Orthorhombic Pb3WO5Br2 from first principles

Pb3WO5Br2 was derived from Pb3WO5Cl2 (Cmcm) by replacing Cl by Br.

The geometry is from PBE (VASP, 520 eV cutoff) under symmetry constraints. Single-point runs followed with the hybrid HSE06 (VASP). Values from the machine-learned potential PET-MAD-S 1.6 follow a separate relaxation.

Computing times, on virtual CPUs of a shared server
Method | k-points | One run
PBE (VASP) | 4×4×2 | 4.5 min on 6 CPUs
LAK (VASP) | 4×4×2 | 5.6 min on 6 CPUs
HSE06 (VASP) | 2×2×1 | 12 min on 2 CPUs
PET-MAD-S 1.6 | n/a | under 1 s on 1 CPU
One run is the wall time to compute the 22-atom cell from scratch, at fixed geometry with those k-points, plus any analysis of its bands, orbitals and charges, which differs between methods.

Spin-orbit coupling is left out of the properties listed below, though the crystal holds Pb and W. The formation energy's elemental references include the Br2 molecule.

The crystal is orthorhombic, Cmcm (No. 63), with a = 5.756 Å, b = 13.647 Å, c = 11.366 Å. Its sites are O 4c (0, 0.1074, 3/4), 16h (0.270, 0.2305, 0.1326); Br 4c (0, 0.5160, 1/4), 4a (0, 0, 0); W 4c (0, 0.2344, 3/4); Pb 4c (0, 0.1051, 1/4), 8f (0, 0.3426, 0.0313).

Property | Method and value
Band gap (eV) | PBE gives 2.48, HSE06 gives 3.38
Formation energy (eV/atom) | PBE gives −1.565
Volume per atom (Å³) | PBE gives 20.29, PET-MAD-S 1.6 gives 19.62
Bulk modulus (GPa) | PET-MAD-S 1.6 gives 48

In PBE the gap is indirect; the valence edge is mainly Br p, O p and Pb s.

The measured lattice constant a is 5.677 Å (Charkin et al., 2006), while PBE gives 5.756 Å. The measured lattice constant c is 11.217 Å (Charkin et al., 2006), while PBE gives 11.366 Å. The measured lattice constant b is 13.323 Å (Charkin et al., 2006), while PBE gives 13.647 Å. The measured volume per atom is 19.28 Å³ (Charkin et al., 2006), while PBE gives 20.29 Å³.

At 0 K, PET-MAD-S 1.6 finds it unstable, with imaginary vibration at the zone centre (down to 27i cm⁻¹).